Computed properties of CoPtSn4 (P4/mmm)

CoPtSn4 was derived from CoNiSi4 (P4/mmm; itself made from NiSi2 by substitution) by replacing Si by Sn, then replacing Ni by Pt.

The geometry is from PBEsol (VASP, 450 eV cutoff) under symmetry constraints. Values from the machine-learned potential MACE-MPA-0 follow a separate relaxation.

Computing times, on virtual CPUs of a shared server
Method | k-points | One run
PBEsol (VASP) | 9×9×7 | 1.7 min on 1 CPU
r2SCAN+rVV10 (VASP) | 9×9×7 | 4.2 min on 2 CPUs
MACE-MPA-0 | n/a | under 1 s on 1 CPU
One run is the wall time to compute the 6-atom cell from scratch, at fixed geometry with those k-points, plus any analysis of its bands, orbitals and charges, which differs between methods.

The density of states is a broadened average over interpolated bands, and can be 20% or more from the value at the Fermi level itself. The properties listed below are for a state with no moment on Co.

{"space_group": "P4/mmm (No. 123)", "abc_angstrom": [4.422, 4.422, 6.345], "angles": [90, 90, 90], "sites": [["Sn", "4i", 0, 0.5, 0.2374], ["Co", "1a", 0, 0, 0], ["Pt", "1d", 0.5, 0.5, 0.5]]}

At 0 K, PBEsol finds no imaginary vibration at the zone centre.

Property | PBEsol | MACE-MPA-0
Formation energy (eV/atom) | −0.315 | −0.276
Volume per atom (Å³) | 20.68 | 21.60
Bulk modulus (GPa) | n/a | 87
Density of states at E_F (states/eV per atom) | 0.35 | n/a
Shear modulus (GPa) | n/a | 30
Debye temperature from elasticity (K) | n/a | 216
Highest phonon at Γ (cm⁻¹) | 187 | 185

It has no band gap in PBEsol, and the states at the Fermi level are mainly Co d and Sn p. Local-orbital RPBE in the program SIESTA disagrees on the formation energy, giving −0.117 eV/atom.